Relaxed structures: Mn3AlC

In Mn3AlC, the spins of the Mn atoms were started parallel, alternating in sign from one plane of Mn to the next, or absent. Indices refer to the conventional cell of the ordered crystal (Pm-3m). The atoms, the lattice and the sizes of the moments relaxed in each state.

Mn3AlC (Pm-3m), spins ferromagnetic, relaxed in PBEsol (VASP):
{"group": "Pm-3m", "cell": {"a": 3.759}, "sites": [["Al", "1a", 0, 0, 0], ["C", "1b", 0.5, 0.5, 0.5], ["Mn", "3c", 0, 0.5, 0.5]]}

Mn3AlC (Pm-3m), spins ferromagnetic, relaxed in WC (GPAW):
{"group": "Pm-3m", "cell": {"a": 3.772}, "sites": [["Al", "1a", 0, 0, 0], ["C", "1b", 0.5, 0.5, 0.5], ["Mn", "3c", 0, 0.5, 0.5]]}

Mn3AlC (started in Pm-3m), spins alternating (111) planes, relaxed in PBEsol (VASP):
{"group": "R-3m", "cell": {"a": 5.267, "c": 6.672}, "sites": [["Al", "3a", 0, 0, 0], ["C", "3b", 0, 0, 0.5], ["Mn", "9e", 0, 0.5, 0]]}

Mn3AlC (Pm-3m), no spin, relaxed in PBEsol (VASP):
{"group": "Pm-3m", "cell": {"a": 3.738}, "sites": [["Al", "1a", 0, 0, 0], ["C", "1b", 0.5, 0.5, 0.5], ["Mn", "3c", 0, 0.5, 0.5]]}

Mn3AlC (Pm-3m), no spin, relaxed in WC (GPAW):
{"group": "Pm-3m", "cell": {"a": 3.752}, "sites": [["Al", "1a", 0, 0, 0], ["C", "1b", 0.5, 0.5, 0.5], ["Mn", "3c", 0, 0.5, 0.5]]}
